Ba2CaAl (P4/mmm)

Ba2CaAl was built from Sr2CaAl (P4/mmm) by replacing Sr by Ba.

How was it computed?
r2SCAN: meta-GGA DFT (our DFT code), gave the structure
PBEsol: plane-wave DFT (our DFT code), relaxed for itself

Computing times, on virtual CPUs of a shared Intel Xeon server
Method | k-points | One run
r2SCAN (our DFT code) | 9×9×4 | 47 s on 1 CPU
PBEsol (our DFT code) | 9×9×4 | 34 s on 1 CPU
r2SCAN+SOC (our DFT code) | 9×9×4 | 89 s on 1 CPU
OFR2 (VASP) | 9×9×4 | not given
HSE06 (our DFT code) | 7×7×3 | 73 s on 2 CPUs
HISS+SOC (our DFT code) | 7×7×3 | 4.5 min on 6 CPUs
One run is the wall time to compute the 4-atom cell from scratch, at fixed geometry with those k-points, plus any analysis of its bands, orbitals and charges, which differs between methods.

The plasma energy is the unscreened one, from the bands' slopes on the Fermi surface, which was sampled on a fine grid of its own, and not on the k-mesh. It is not the plasmon's energy, which is shifted by transitions between bands. Among metals that have been measured, Drude fits to optical data mostly come within 10% of such values for simple and noble metals. They are up to about 40% lower for transition metals and their compounds, and lower still for strongly correlated ones. The mean over directions is a root mean square, and can be far from the value in any one direction: here the values in the basal plane and along c differ by a factor of up to 1.6. The resistivity is only the part that phonons cause in a perfect, ordered crystal, by the Boltzmann equation with harmonic phonons and no thermal expansion. In tests, half of 74 compounds measured 1.1 to 2 times r2SCAN's value, or 1.2 to 2.1 times PBEsol's, in part from their defects. A quarter measured more, carbides often several times as much, and a few about a third less than was computed. The mean over directions is the inverse of the mean conductivity, and is near a polycrystal's value.

Where are the atoms?
Tetragonal, P4/mmm (No. 123), with a = 4.210 Å, c = 10.112 Å
Al 1d (1/2, 1/2, 1/2)
Ca 1c (1/2, 1/2, 0)
Ba 2g (0, 0, 0.3091)

What does the calculation predict?
Formation energy (eV/atom): r2SCAN gives −0.062, PBEsol gives −0.051
Volume per atom (Å³): r2SCAN gives 44.81, PBEsol gives 40.99
Resistivity from phonons at 300 K (mean over directions), in μΩ cm: r2SCAN gives 50.6, PBEsol gives 62.7
Drude plasma energy (mean over directions), in eV: r2SCAN gives 2.85, PBEsol gives 2.68

It has no band gap in r2SCAN. It has none in HSE06 or HISS+SOC either.

What is known of its stability?
At 0 K, r2SCAN finds no imaginary vibration in a supercell of 72 atoms, though the machine-learned potential MACE-MPA-0 finds a vibration that is very soft or unstable.